Ti3MoC3N (Amm2)

Ti3MoC3N was built from Ti3NbC3N (Amm2; itself made from TiC by substitution) by replacing Nb by Mo.

How was it computed?
Our DFT code relaxed the cell in r2SCAN, with our DFT code's soft PAW datasets, plane waves to 500 eV, Gaussian smearing of 0.1 eV. A copy was also relaxed with PBEsol (our DFT code).

Computing times, on virtual CPUs of a shared AMD EPYC server
Method | k-points | One run
r2SCAN (our DFT code) | 11×7×7 | 54 s on 1 CPU
PBEsol (our DFT code) | 11×7×7 | 39 s on 1 CPU
OFR2 (VASP) | 11×7×7 | not given
r2SCAN+D3(BJ)-ATM+SOC (our DFT code) | 11×7×7 | 2.8 min on 1 CPU
HSE06 (our DFT code) | 9×6×6 | 2.2 min on 2 CPUs
One run is the wall time to compute the 8-atom cell from scratch, at fixed geometry with those k-points, plus any analysis of its bands, orbitals and charges, which differs between methods.

The formation energy's elemental references include diamond-cubic C. The resistivity is only the part that phonons cause in a perfect, ordered crystal, by the Boltzmann equation with harmonic phonons and no thermal expansion. In tests, half of 74 compounds measured 1.1 to 2 times r2SCAN's value, or 1.2 to 2.1 times PBEsol's, in part from their defects. A quarter measured more, carbides often several times as much, and a few about a third less than was computed. The mean over directions is the inverse of the mean conductivity, and is near a polycrystal's value.

Where are the atoms?
data_Ti3MoC3N
_symmetry_space_group_name_H-M 'Amm2'
_symmetry_Int_Tables_number 38
_cell_length_a 3.034
_cell_length_b 6.098
_cell_length_c 8.65
_cell_angle_alpha 90
_cell_angle_beta 90
_cell_angle_gamma 90
loop_
_atom_site_label
_atom_site_fract_x
_atom_site_fract_y
_atom_site_fract_z
C1 0 0.251 0.4997
C2 0.5 0 0.2491
N1 0.5 0 0.7533
Ti1 0 0.2531 0.2512
Ti2 0.5 0 0.005
Mo1 0.5 0 0.4909

What is known of its stability?
At 0 K, r2SCAN finds no imaginary vibration in a supercell of 128 atoms.

What does the calculation predict?
Formation energy (eV/atom): r2SCAN gives −1.043, PBEsol gives −0.984
Volume per atom (Å³): r2SCAN gives 10.00, PBEsol gives 9.78
Resistivity from phonons at 300 K (mean over directions), in μΩ cm: r2SCAN gives 34.5, PBEsol gives 28.1
Bulk modulus (GPa): PBEsol gives 297

It has no band gap in r2SCAN, and the states at the Fermi level are mainly Ti d and Mo d. It has none in HSE06 either.